Relaxed structures: CuAlAsBr

Biaxial strain was applied to CuAlAsBr in the (001) plane. Positive strain is tensile. Indices refer to the conventional cell of the ordered crystal (I212121). The atoms and the rest of the lattice relaxed, so that the only stress is the imposed one.

CuAlAsBr (I212121), -1.6% biaxial strain in the (001) plane, relaxed in PBE (VASP):
{"group": "I2_12_12_1", "cell": {"a": 5.813, "b": 6.01, "c": 11.585}, "sites": [["Al", "4c", 0, 0.25, 0.8585], ["As", "4a", 0.2354, 0, 0.75], ["Br", "4b", 0.25, 0.4604, 0], ["Cu", "4c", 0, 0.25, 0.3185]]}

CuAlAsBr (I212121), -0.8% biaxial strain in the (001) plane, relaxed in PBE (VASP) (doubtful):
{"group": "I2_12_12_1", "cell": {"a": 5.861, "b": 6.059, "c": 11.517}, "sites": [["Al", "4c", 0, 0.25, 0.8585], ["As", "4a", 0.2349, 0, 0.75], ["Br", "4b", 0.25, 0.4581, 0], ["Cu", "4c", 0, 0.25, 0.3161]]}

CuAlAsBr (I212121), +0.8% biaxial strain in the (001) plane, relaxed in PBE (VASP):
{"group": "I2_12_12_1", "cell": {"a": 5.955, "b": 6.157, "c": 11.357}, "sites": [["Al", "4c", 0, 0.25, 0.858], ["As", "4a", 0.2351, 0, 0.75], ["Br", "4b", 0.25, 0.454, 0], ["Cu", "4c", 0, 0.25, 0.3131]]}

CuAlAsBr (I212121), +1.6% biaxial strain in the (001) plane, relaxed in PBE (VASP) (doubtful):
{"group": "I2_12_12_1", "cell": {"a": 6.002, "b": 6.206, "c": 11.268}, "sites": [["Al", "4c", 0, 0.25, 0.8576], ["As", "4a", 0.2357, 0, 0.75], ["Br", "4b", 0.25, 0.4522, 0], ["Cu", "4c", 0, 0.25, 0.3124]]}

CuAlAsBr (I212121), +1.6% biaxial strain in the (001) plane, other dimensions held, relaxed in PBE (VASP):
{"group": "I2_12_12_1", "cell": {"a": 6.002, "b": 6.206, "c": 11.443}, "sites": [["Al", "4c", 0, 0.25, 0.8581], ["As", "4a", 0.2335, 0, 0.75], ["Br", "4b", 0.25, 0.4493, 0], ["Cu", "4c", 0, 0.25, 0.3087]]}
